Relaxed structures: Fe5Pt2Ni3

Hydrostatic pressure was applied to Fe5Pt2Ni3. The atoms and the lattice relaxed at each pressure.

Fe5Pt2Ni3 (P2/m), at 4 GPa, spin-polarized, relaxed in PBEsol (VASP):
{"group": "P2/m", "cell": {"a": 6.224, "b": 2.572, "c": 7.593, "beta": 105.65}, "sites": [["Fe", "1a", 0, 0, 0], ["Fe", "2m", 0.1975, 0, 0.5868], ["Fe", "2m", 0.3917, 0, 0.2121], ["Ni", "1h", 0.5, 0.5, 0.5], ["Ni", "2n", 0.1046, 0.5, 0.3039], ["Pt", "2n", 0.2937, 0.5, 0.8916]]}

Fe5Pt2Ni3 (P2/m), at 8 GPa, spin-polarized, relaxed in PBEsol (VASP):
{"group": "P2/m", "cell": {"a": 6.191, "b": 2.559, "c": 7.551, "beta": 105.64}, "sites": [["Fe", "1a", 0, 0, 0], ["Fe", "2m", 0.1975, 0, 0.5866], ["Fe", "2m", 0.3916, 0, 0.2124], ["Ni", "1h", 0.5, 0.5, 0.5], ["Ni", "2n", 0.1045, 0.5, 0.3038], ["Pt", "2n", 0.2938, 0.5, 0.8916]]}

Fe5Pt2Ni3 (P2/m), at 12 GPa, spin-polarized, relaxed in PBEsol (VASP):
{"group": "P2/m", "cell": {"a": 6.16, "b": 2.547, "c": 7.512, "beta": 105.64}, "sites": [["Fe", "1a", 0, 0, 0], ["Fe", "2m", 0.1975, 0, 0.5864], ["Fe", "2m", 0.3915, 0, 0.2126], ["Ni", "1h", 0.5, 0.5, 0.5], ["Ni", "2n", 0.1044, 0.5, 0.3036], ["Pt", "2n", 0.2939, 0.5, 0.8916]]}
